Relaxed structures: GeSc2Se2Te2

The amount of As in GeSc2Se2Te2 was varied, by putting it in place of one Se atom (4-fold site) in cells of 35 and 14 atoms. In each cell the atoms and the lattice relaxed.

As substituting for Se (4-fold site) in GeSc2Se2Te2 (Imm2), 10% As, relaxed in r2SCAN:
35
Lattice="-2.8577 -8.5316 5.7337 2.8577 8.5316 5.7337 -8.5818 2.8468 -5.7337" pbc="T T T"
Sc -8.583 0.049 -2.989
Sc -8.54 -2.83 -0.143
Te -2.849 -0.002 -0.088
Sc -2.897 2.841 -0.132
Te -8.581 -0.005 -0.049
Se -5.72 -2.842 0.061
Se -5.712 2.804 0.059
Se -5.723 8.505 0.062
Ge -5.701 0.062 0.304
Ge -5.727 5.824 0.351
Ge 0 0 0.495
Te -8.584 -2.921 2.739
Sc -5.72 -2.842 2.717
Te -2.856 -2.764 2.739
Sc -5.735 2.831 2.718
Te -2.86 2.778 2.739
Sc 0.001 2.798 2.745
Te -2.864 8.6 2.739
Se -5.69 -5.679 2.889
Se -5.749 -0.005 2.889
As 0 0 2.946
Se -5.705 5.682 2.895
Se -0.019 5.696 2.895
Sc -5.685 0.006 5.602
Te -5.733 2.849 5.646
Sc -0.042 5.677 5.591
Te -5.72 -2.842 5.665
Sc 0 0 5.658
Te 0 2.852 5.685
Se -2.859 -5.658 5.796
Se -2.87 0.043 5.793
Ge -2.881 2.785 6.038
Ge -2.855 -2.977 6.084
Sc -2.847 0.016 8.452
Te 0 0 8.486

As substituting for Se (4-fold site) in GeSc2Se2Te2 (Imm2), 10% As, relaxed in PBEsol:
35
Lattice="-2.8394 -8.3949 5.5926 2.8394 8.3949 5.5926 -8.5067 2.7944 -5.5926" pbc="T T T"
Sc -8.507 0.008 -2.887
Sc -8.502 -2.794 -0.172
Sc -2.859 2.797 -0.153
Se -5.673 -2.8 0.032
Te -8.505 -0.017 0.048
Te -2.821 -0.001 -0.002
Se -5.662 2.787 0.023
Te -2.834 5.595 0.034
Se -5.666 8.382 0.038
Ge -5.647 0.016 0.144
Ge -5.679 5.647 0.16
Ge 0 0 0.433
Te -8.511 -2.891 2.738
Sc -5.673 -2.8 2.688
Te -2.835 -2.709 2.738
Te -2.838 2.73 2.739
Sc -5.688 2.78 2.673
Sc 0 2.786 2.706
Te -2.829 8.459 2.739
Se -5.649 -5.591 2.821
Se -5.697 -0.01 2.821
Se -5.653 5.588 2.819
Se -0.014 5.601 2.819
As 0 0 2.899
Sc -5.648 -0.003 5.439
Sc -0.004 5.589 5.421
Sc 0 0 5.527
Se -2.841 -5.588 5.63
Se -2.844 0.007 5.615
Te -5.686 2.795 5.59
Te -0.002 2.812 5.64
Ge -2.86 2.778 5.736
Ge -2.828 -2.853 5.753
Sc -2.819 0.014 8.265
Te 0 0 8.356

As substituting for Se (4-fold site) in GeSc2Se2Te2 (Imm2), 25% As, relaxed in r2SCAN:
14
Lattice="-2.8479 2.8226 -5.7947 2.8479 -2.8226 -5.7947 -5.7117 -5.6613 0" pbc="T T T"
Ge 0 0 -11.148
Te -2.856 -2.831 -8.828
As 0 0 -8.656
Te -5.711 -2.83 -5.883
Te -0.001 -2.831 -5.883
Sc 0 0 -5.931
Se -2.854 -5.647 -5.722
Se -2.858 -0.014 -5.722
Ge -2.856 -2.831 -5.418
Sc -2.86 -5.686 -3.042
Sc -2.852 0.025 -3.042
Te 0 0 -3.041
Se -2.856 -2.831 -2.861
Sc -2.856 -2.831 -0.154

As substituting for Se (4-fold site) in GeSc2Se2Te2 (Imm2), 25% As, relaxed in PBEsol:
14
Lattice="-2.8232 2.7832 -5.662 2.8232 -2.7832 -5.662 -5.6556 -5.5756 0" pbc="T T T"
Ge 0 0 -10.958
Te -2.828 -2.788 -8.558
As 0 0 -8.445
Sc 0 0 -5.779
Te -5.66 -2.783 -5.687
Te 0.005 -2.793 -5.687
Se -2.825 -5.57 -5.629
Se -2.83 -0.006 -5.629
Ge -2.828 -2.788 -5.434
Sc -2.834 -5.58 -2.96
Sc -2.822 0.005 -2.96
Te 0 0 -2.902
Se -2.828 -2.788 -2.802
Sc -2.828 -2.788 -0.175
